Relaxed structures: Fe2Sb3

Films of Fe2Sb3 with (10-11) faces were cut to different thicknesses. Each has the bulk's composition, and bare surfaces. The in-plane lattice was held at the bulk's, and all atoms relaxed.

The (10-11) surface of Fe2Sb3 (R-3c), 5.2 Å film, spin-polarized, relaxed in PBEsol:
10
Lattice="6.3642 0 0 -3.1821 5.6514 0 0 0 17.2007" pbc="T T F"
Sb -1.501 4.589 6.5
Sb 5.188 0.149 7.433
Sb 2.115 2.11 7.405
Fe -0.52 2.781 7.966
Fe 3.601 4.034 8.619
Fe -0.419 5.476 8.581
Fe 0.52 1.077 9.234
Sb 4.249 1.748 9.796
Sb 1.176 3.709 9.768
Sb -1.681 4.921 10.701

The (10-11) surface of Fe2Sb3 (R-3c), 7.8 Å film, spin-polarized, relaxed in PBEsol:
15
Lattice="6.3642 0 0 -3.1821 5.6514 0 0 0 19.8072" pbc="T T F"
Sb 2.127 1.365 6.581
Fe 0.022 2.63 7.083
Sb 4.046 3.631 7.346
Fe -0.106 4.957 7.689
Sb 5.332 0.479 7.882
Sb 1.144 3.247 9.211
Fe 3.207 4.52 9.62
Sb 2.222 0.068 9.904
Fe 0.025 1.267 10.187
Sb 4.326 2.54 10.596
Sb 2.15 5.308 11.925
Fe 3.076 0.83 12.119
Sb 0.864 2.156 12.462
Fe 3.204 3.157 12.724
Sb -1.055 4.422 13.226

The (10-11) surface of Fe2Sb3 (R-3c), 10.4 Å film, spin-polarized, relaxed in PBEsol:
20
Lattice="6.3642 0 0 -3.1821 5.6514 0 0 0 22.4137" pbc="T T F"
Sb 2.047 1.332 6.574
Fe -0.029 2.627 7.077
Sb 4.009 3.591 7.314
Fe -0.205 4.969 7.745
Sb 5.252 0.507 7.952
Sb 1.096 3.225 9.196
Fe 3.224 4.499 9.541
Sb 2.189 0.122 9.955
Fe -0.061 1.27 10.279
Sb 4.279 2.595 10.676
Sb 2.085 5.121 11.737
Fe 3.243 0.795 12.135
Sb 0.993 1.943 12.459
Fe 3.14 3.218 12.872
Sb -1.096 4.491 13.217
Sb 4.294 1.558 14.462
Fe 0.205 2.747 14.669
Sb 2.355 4.125 15.1
Fe 0.029 5.089 15.337
Sb 1.135 0.733 15.84
